Trigonal Mg6SeTe5 from first principles

The starting structure is that of MgTe (P6_3mc), with 1/6 of the Te replaced by Se in one ordered arrangement.

VASP relaxed the cell in PBE, with PBE PAW potentials (Mg, Se, Te), a 450 eV cutoff, Gaussian smearing of 0.02 eV. A copy was also relaxed with the machine-learned potential MACE-MPA-0.

Computing times, on virtual CPUs of a shared server
Method | k-points | One run
PBE (VASP) | 7×7×1 | not given
r2SCAN (GPAW) | 7×7×1 | 13 min on 8 CPUs
HSE06 (VASP) | 4×4×1 | not given
MACE-MPA-0 | n/a | under 1 s on 1 CPU
One run is the wall time to compute the 12-atom cell from scratch, at fixed geometry with those k-points, plus any analysis of its bands, orbitals and charges, which differs between methods.

The crystal is trigonal (P3m1). Its primitive cell in fractional coordinates:
a, b, c = 4.549, 4.549, 22.181 Å; α, β, γ = 90°, 90°, 120°
Mg 0.6667 0.3333 0.3383
Mg 0 0 0.1675
Mg 0.6667 0.3333 0.6553
Mg 0 0 0.5096
Mg 0.6667 0.3333 0.9968
Mg 0 0 0.8259
Se 0 0 0.6263
Te 0.6667 0.3333 0.124
Te 0 0 0.2948
Te 0.6667 0.3333 0.4656
Te 0.6667 0.3333 0.7826
Te 0 0 0.9532

Property | Method and value
Formation energy (eV/atom) | PBE gives −0.929, MACE-MPA-0 gives −0.953
Bulk modulus (GPa) | MACE-MPA-0 gives 36

At 0 K, MACE-MPA-0 finds no imaginary vibration in a supercell of 48 atoms.